Relaxed structures from a DFT study of H on Ge's site in GeSi (F-43m)

They can include metastable forms and reference structures, such as a clean host or a free molecule. Learned potentials proposed many of the starting structures, and made any amorphous part.

A periodic cell (Ge26HSi27, charge -1), relaxed in HSE06:
54
Lattice="-8.3202 0 8.3202 0 8.3202 8.3202 -8.3202 8.3202 0" pbc="T T T"
Ge -2.762 5.524 2.79
Si -6.887 6.916 4.147
Si -9.679 9.679 4.126
Si -4.149 4.131 4.175
Ge -8.306 8.279 5.53
Ge -11.12 10.998 5.533
Ge -5.541 11.07 5.54
Ge -5.526 5.524 5.568
Ge -2.735 8.31 5.581
Ge -8.31 13.81 5.592
Si -6.913 4.127 6.949
Si -9.704 6.92 6.937
Si -6.925 9.674 6.93
Si -9.731 12.392 6.911
Si -4.112 6.9 6.953
Si -12.529 9.671 6.968
H -8.712 0.884 7.915
Ge -8.321 5.516 8.322
Ge -11.114 8.277 8.336
Ge -5.524 8.289 8.318
Ge -8.31 11.052 8.33
Ge -11.023 13.832 8.336
Ge -5.6 13.872 8.347
Ge -13.928 11.01 8.392
Si -9.383 15.273 9.412
Si -15.454 9.454 9.544
Si -9.694 4.128 9.729
Si -6.932 6.919 9.707
Si -9.712 9.674 9.713
Si -4.12 9.69 9.685
Si -6.896 12.408 9.743
Si -12.489 12.453 9.698
Si -12.504 6.917 9.75
Ge -10.948 16.607 10.95
Ge -16.576 11.023 11.049
Ge -8.286 13.875 11.043
Ge -8.324 8.289 11.112
Ge -13.898 8.376 11.068
Ge -5.513 11.015 11.129
Ge -11.1 11.073 11.096
Ge -13.861 13.847 11.095
Si -9.721 12.522 12.427
Si -9.691 6.897 12.519
Si -12.463 9.669 12.494
Si -6.959 9.691 12.518
Si -15.254 12.45 12.467
Si -12.492 15.265 12.465
Ge -8.351 11.147 13.833
Ge -11.109 13.881 13.851
Ge -14.016 16.601 14.007
Si -9.712 9.77 15.242
Si -12.528 12.518 15.238
Si -15.555 15.237 15.537
Ge -11.124 11.141 16.611

A periodic cell (Ge26HSi27, charge -1), relaxed in DD-RSH-CAM:
54
Lattice="-8.3202 0 8.3202 0 8.3202 8.3202 -8.3202 8.3202 0" pbc="T T T"
Ge -2.762 5.524 2.792
Si -9.681 9.677 4.128
Si -4.149 4.131 4.175
Si -6.89 6.914 4.151
Ge -8.306 8.279 5.533
Ge -11.118 11.004 5.535
Ge -5.541 11.068 5.539
Ge -5.524 5.524 5.568
Ge -2.736 8.304 5.58
Ge -8.301 13.816 5.596
Si -6.913 4.128 6.949
Si -9.703 6.92 6.938
Si -6.924 9.674 6.931
Si -9.728 12.397 6.914
Si -4.113 6.897 6.956
Si -12.525 9.668 6.965
H -8.697 0.889 7.93
Ge -8.32 5.516 8.322
Ge -11.111 8.277 8.335
Ge -5.525 8.289 8.317
Ge -8.31 11.052 8.33
Ge -11.019 13.837 8.345
Ge -5.6 13.874 8.343
Ge -13.934 11.003 8.389
Si -9.379 15.292 9.414
Si -15.466 9.431 9.53
Si -9.695 4.129 9.729
Si -12.501 6.915 9.747
Si -6.933 6.92 9.706
Si -9.712 9.674 9.713
Si -4.124 9.69 9.687
Si -12.493 12.449 9.697
Si -6.898 12.41 9.741
Ge -16.577 11.015 11.042
Ge -8.29 13.877 11.043
Ge -10.952 16.609 10.951
Ge -8.324 8.289 11.112
Ge -13.901 8.37 11.065
Ge -5.514 11.019 11.129
Ge -11.101 11.072 11.095
Ge -13.862 13.847 11.094
Si -9.725 12.521 12.428
Si -9.688 6.894 12.519
Si -12.464 9.668 12.493
Si -6.958 9.691 12.515
Si -15.254 12.445 12.464
Si -12.493 15.266 12.464
Ge -8.35 11.147 13.833
Ge -11.109 13.884 13.851
Ge -14.014 16.603 14.003
Si -9.712 9.764 15.243
Si -12.527 12.516 15.234
Si -15.553 15.257 15.542
Ge -11.125 11.14 16.614

A periodic cell (Ge26HSi27, atomic moments summing to 0.4 μB), relaxed in r2SCAN:
54
Lattice="-8.3202 0 8.3202 0 8.3202 8.3202 -8.3202 8.3202 0" pbc="T T T"
Ge -0.009 2.795 2.796
Ge -2.808 5.526 2.755
Ge -5.56 8.311 2.78
Si -4.192 4.141 4.143
Si -6.964 6.917 4.139
Si -9.716 9.691 4.147
Ge -2.811 2.738 5.522
Ge -5.581 5.526 5.528
Ge -0.036 5.534 5.543
Ge -8.339 8.299 5.539
Ge -2.769 8.315 5.566
Ge -5.553 11.075 5.555
Si -6.959 4.136 6.924
Si -9.724 6.921 6.934
Si -4.187 6.914 6.909
Si -12.507 9.691 6.939
Si -6.956 9.69 6.93
Si -9.745 12.443 6.909
Ge -5.541 2.791 8.325
Ge -8.341 5.522 8.316
Ge -2.792 5.532 8.296
Ge -11.119 8.299 8.319
Ge -5.566 8.295 8.307
Ge -2.741 11.018 8.304
Ge -8.347 11.079 8.31
Ge -5.6 13.87 8.299
H -16.12 8.993 8.861
Si -9.681 15.239 9.597
Si -9.732 4.137 9.698
Si -12.518 6.919 9.695
Si -6.958 6.921 9.698
Si -9.728 9.691 9.7
Si -4.18 9.691 9.689
Si -12.483 12.475 9.724
Si -6.956 12.464 9.698
Si -15.219 9.763 9.761
Ge -2.747 8.318 11.033
Ge -5.56 5.552 11.095
Ge -8.348 8.297 11.089
Ge -11.103 11.075 11.104
Ge -5.573 11.068 11.079
Ge -8.358 13.864 11.059
Si -9.746 6.914 12.467
Si -12.484 9.681 12.493
Si -6.964 9.695 12.473
Si -9.713 12.445 12.5
Si -15.251 12.477 12.495
Si -12.486 15.237 12.488
Ge -5.621 8.32 13.906
Ge -8.355 11.023 13.909
Ge -11.105 13.844 13.871
Si -9.62 9.523 15.345
Si -12.474 12.443 15.262
Si -15.383 15.249 15.291

A periodic cell (Ge26HSi27, charge -2, atomic moments summing to 0.5 μB), relaxed in r2SCAN:
54
Lattice="-8.3202 0 8.3202 0 8.3202 8.3202 -8.3202 8.3202 0" pbc="T T T"
Ge -5.594 8.303 2.721
Si -4.18 4.14 4.123
Si -6.968 6.892 4.104
Si -9.717 9.691 4.123
Ge -2.79 2.747 5.52
Ge -5.57 5.527 5.519
Ge -8.33 8.29 5.517
Ge -5.53 11.061 5.535
Si -6.953 4.112 6.893
Si -9.72 6.903 6.913
Si -4.145 6.904 6.896
Si -12.51 9.687 6.908
Si -6.937 9.676 6.914
Si -9.723 12.472 6.904
Ge -8.327 5.503 8.303
Ge -11.12 8.29 8.301
Ge -5.536 8.283 8.3
Ge -13.854 11.099 8.318
Ge -8.336 11.067 8.296
Ge -11.059 13.88 8.332
H -8.008 0.928 8.635
Si -9.566 15.354 9.528
Si -9.735 4.109 9.676
Si -12.536 6.894 9.658
Si -6.94 6.907 9.689
Si -15.283 9.724 9.67
Si -9.72 9.675 9.692
Si -4.144 9.69 9.684
Si -12.453 12.472 9.698
Si -6.952 12.481 9.676
Ge -8.4 13.852 11.031
Ge -11.05 16.586 11.023
Ge -11.112 5.531 11.052
Ge -8.331 8.285 11.092
Ge -16.626 11.104 11.1
Ge -11.1 11.057 11.102
Ge -5.569 11.067 11.053
Ge -13.863 13.844 11.091
Si -9.737 6.905 12.479
Si -12.484 9.638 12.471
Si -6.94 9.691 12.477
Si -9.68 12.417 12.5
Si -15.258 12.478 12.506
Si -12.475 15.239 12.478
Ge -11.038 8.347 13.912
Ge -8.379 10.965 13.924
Ge -11.104 13.808 13.855
Ge -16.622 13.892 13.896
Ge -13.929 16.586 13.895
Si -12.461 12.422 15.282
Si -15.464 15.392 15.391
Si -9.455 9.371 15.476
Ge -13.945 13.872 16.54
Ge -11.016 10.96 16.563
